Relaxed structures: PdNi4

The outermost plane of Ni on both faces of a (110) film of PdNi4 was replaced by Fe, Co or Pt. The film has 10 atoms in its cell. They relaxed, at the in-plane lattice that an earlier step gave it.

A (110) film of PdNi4, about 8 Å thick ({210} on the underlying cubic axes), spin-polarized, relaxed in PBEsol:
10
Lattice="3.5597 0 0 -1.7799 3.9847 0 0 0 20.1792" pbc="T T F"
Ni 0 3.016 6.64
Ni 1.78 1.608 7.365
Pd 0 0.032 8.022
Ni 0 2.387 8.956
Ni 1.78 0.81 9.723
Ni 1.78 3.174 10.456
Ni 0 1.598 11.223
Pd 0 3.953 12.157
Ni 1.78 2.377 12.815
Ni 0 0.969 13.539

A (110) film of PdNi4, about 8 Å thick ({210} on the underlying cubic axes), with Fe for the outermost Ni, spin-polarized, relaxed in PBEsol:
10
Lattice="3.5597 0 0 -1.7799 3.9847 0 0 0 19.8993" pbc="T T F"
Fe 0 2.943 6.466
Ni 1.78 1.636 7.227
Pd 0 0.051 7.829
Ni 0 2.406 8.799
Ni 1.78 0.813 9.6
Ni 1.78 3.171 10.299
Ni 0 1.578 11.1
Pd 0 3.933 12.071
Ni 1.78 2.349 12.673
Fe 0 1.041 13.433

A (110) film of PdNi4, about 8 Å thick ({210} on the underlying cubic axes), with Co for the outermost Ni, spin-polarized, relaxed in PBEsol:
10
Lattice="3.5597 0 0 -1.7799 3.9847 0 0 0 19.8993" pbc="T T F"
Co 0 2.987 6.503
Ni 1.78 1.614 7.169
Pd 0 0.038 7.869
Ni 0 2.391 8.806
Ni 1.78 0.814 9.583
Ni 1.78 3.171 10.316
Ni 0 1.594 11.093
Pd 0 3.947 12.03
Ni 1.78 2.371 12.73
Co 0 0.997 13.397

A (110) film of PdNi4, about 8 Å thick ({210} on the underlying cubic axes), with Pt for the outermost Ni, spin-polarized, relaxed in PBEsol:
10
Lattice="3.5597 0 0 -1.7799 3.9847 0 0 0 19.8993" pbc="T T F"
Pt 0 3.034 6.301
Ni 1.78 1.549 7.122
Pd 0 0.019 7.942
Ni 0 2.379 8.816
Ni 1.78 0.826 9.56
Ni 1.78 3.159 10.34
Ni 0 1.606 11.083
Pd 0 3.966 11.958
Ni 1.78 2.436 12.777
Pt 0 0.951 13.598
